Sb4Bi3I3 (C2/m)

This crystal was derived from Sb4As3Cl3 (C2/m; itself made from Bi2Se3 by substitution) by replacing As by Bi, then replacing Cl by I.

The geometry is from PBE (420 eV cutoff) under symmetry constraints. Values from the machine-learned potential PET-OMat-S follow a separate relaxation.

Computing times, on virtual CPUs of a shared Intel Xeon (Granite Rapids) server
Method | k-points | One run
PBE | 7×5×7 | 3.1 min on 4 CPUs
PET-OMat-S | n/a | under 1 s on 1 CPU
One run is the wall time to compute the 10-atom cell from scratch, at fixed geometry with those k-points, plus any analysis of its bands, orbitals and charges, which differs between methods.

A machine-learned potential finds that this structure, once disturbed, distorts and gains at least 72 meV per atom. The density of states is a broadened average over interpolated bands, and can be 20% or more from the value at the Fermi level itself. The formation energy's elemental references include the I2 molecule.

The crystal is monoclinic (C2/m). Its primitive cell in extended XYZ format, in Å:
10
Lattice="0 4.1053 0 -2.0345 0 7.6683 12.3109 -2.0526 -1.0303" pbc="T T T"
I 0 0 0
I 3.726 0 1.88
I 6.551 2.053 4.758
Bi 6.491 0 0.684
Bi -1.017 2.053 3.834
Bi 3.786 2.053 5.954
Sb 0.416 2.053 6.7
Sb 8.945 2.053 1.939
Sb 1.331 0 4.699
Sb 9.86 0 -0.062

At 0 K, PET-OMat-S finds it unstable, with imaginary vibration at the zone centre (down to 50i cm⁻¹).

Property | PBE | PET-OMat-S
Formation energy (eV/atom) | −0.022 | −0.008
Volume per atom (Å³) | 37.90 | 37.83
Density of states at E_F (states/eV per atom) | 0.62 | n/a

It has no band gap in PBE, and the states at the Fermi level are mainly Sb p, Bi p and I p.